Crystal record: MnCdAsI (P3m1)

MnCdAsI was derived from MnZnPI (P3m1; itself made from MnTe by substitution) by replacing Zn by Ni, then replacing Ni by Cd, then replacing P by As.

We optimised the atoms and lattice with plane-wave PBE in GPAW, keeping the symmetry. We then ran r2SCAN+rVV10 (VASP) and LDA (VASP) on the result. For comparison we relaxed it with the machine-learned potential MACE-MPA-0.

Computing times, on virtual CPUs of a shared server
Method | k-points | One run
PBE (GPAW) | 12×12×6 | 81 s on 6 CPUs
LDA (VASP) | 12×12×6 | not given
r2SCAN+rVV10 (VASP) | 12×12×6 | not given
MACE-MPA-0 | n/a | under 1 s on 1 CPU
One run is the wall time to compute the 4-atom cell from scratch, at fixed geometry with those k-points, plus any analysis of its bands, orbitals and charges, which differs between methods.

The density of states is a broadened average over interpolated bands, and can be 20% or more from the value at the Fermi level itself. The formation energy's elemental references include the I2 molecule and antiferromagnetic fcc Mn. The spins were started parallel, and another order may lie lower.

The crystal is trigonal (P3m1). Its primitive cell in POSCAR format:
MnCdAsI
1.0
4.0187 0 0
-2.0094 3.4803 0
0 0 7.2177
As Mn Cd I
1 1 1 1
Direct
0.6667 0.3333 0.7815
0 0 0.943
0 0 0.5478
0.3333 0.6667 0.2277

At 0 K, MACE-MPA-0 finds it unstable against strain.

Property | Method and value
Formation energy (eV/atom) | PBE gives −0.055, MACE-MPA-0 gives −0.122
Spin moment per atom (μB) | PBE gives 1.10, r2SCAN+rVV10 gives 1.21, LDA gives 1.06
Volume per atom (Å³) | PBE gives 25.24, MACE-MPA-0 gives 26.29
Density of states within 0.4 eV of E_F (states/eV per atom) | PBE gives 0.46, r2SCAN+rVV10 gives 0.28, LDA gives 0.55

It has no band gap in PBE.